Relaxed structures: PaOBr3

In PaOBr3, every Pa atom was replaced by Nb, Sb or Ta. Each began in the structure of PaOBr3, and the atoms and the lattice relaxed within its symmetry.

NbOBr3 (C2/m), relaxed in rVV10:
{"group": "C2/m", "cell": {"a": 16.241, "b": 3.746, "c": 9.324, "beta": 118.84}, "sites": [["Br", "4i", 0.0464, 0, 0.248], ["Br", "4i", 0.1223, 0.5, 0.6457], ["Br", "4i", 0.1694, 0.5, 0.0727], ["Nb", "4i", 0.2166, 0, 0.326], ["O", "4i", 0.2345, 0.5, 0.4198]]}

SbOBr3 (C2/m), relaxed in r2SCAN+D3(BJ):
{"group": "C2/m", "cell": {"a": 15.704, "b": 3.823, "c": 9.483, "beta": 117.62}, "sites": [["Br", "4i", 0.0431, 0, 0.2525], ["Br", "4i", 0.1171, 0.5, 0.6445], ["Br", "4i", 0.1716, 0.5, 0.0791], ["O", "4i", 0.2351, 0.5, 0.4223], ["Sb", "4i", 0.2175, 0, 0.33]]}

TaOBr3 (C2/m), relaxed in r2SCAN+D3(BJ):
{"group": "C2/m", "cell": {"a": 16.262, "b": 3.71, "c": 9.347, "beta": 118.67}, "sites": [["Br", "4i", 0.0503, 0, 0.2514], ["Br", "4i", 0.1251, 0.5, 0.6457], ["Br", "4i", 0.1715, 0.5, 0.0829], ["O", "4i", 0.2353, 0.5, 0.423], ["Ta", "4i", 0.2175, 0, 0.3296]]}

TaOBr3 (C2/m), relaxed in rVV10:
{"group": "C2/m", "cell": {"a": 16.213, "b": 3.754, "c": 9.34, "beta": 118.75}, "sites": [["Br", "4i", 0.0467, 0, 0.2482], ["Br", "4i", 0.1227, 0.5, 0.6464], ["Br", "4i", 0.1699, 0.5, 0.0757], ["O", "4i", 0.2348, 0.5, 0.4211], ["Ta", "4i", 0.2168, 0, 0.3268]]}

NbOBr3 (C2/m), held on the lattice of PaOBr3, relaxed in r2SCAN+D3(BJ):
{"group": "C2/m", "cell": {"a": 16.988, "b": 3.998, "c": 9.781, "beta": 118.72}, "sites": [["Br", "4i", 0.0587, 0, 0.2623], ["Br", "4i", 0.132, 0.5, 0.6434], ["Br", "4i", 0.1754, 0.5, 0.1109], ["Nb", "4i", 0.2199, 0, 0.344], ["O", "4i", 0.2366, 0.5, 0.4303]]}

NbOBr3 (C2/m), held on the lattice of PaOBr3, relaxed in rVV10:
{"group": "C2/m", "cell": {"a": 16.837, "b": 4.035, "c": 9.743, "beta": 118.68}, "sites": [["Br", "4i", 0.0545, 0, 0.258], ["Br", "4i", 0.1288, 0.5, 0.6447], ["Br", "4i", 0.1741, 0.5, 0.1027], ["Nb", "4i", 0.2194, 0, 0.3414], ["O", "4i", 0.2362, 0.5, 0.4282]]}
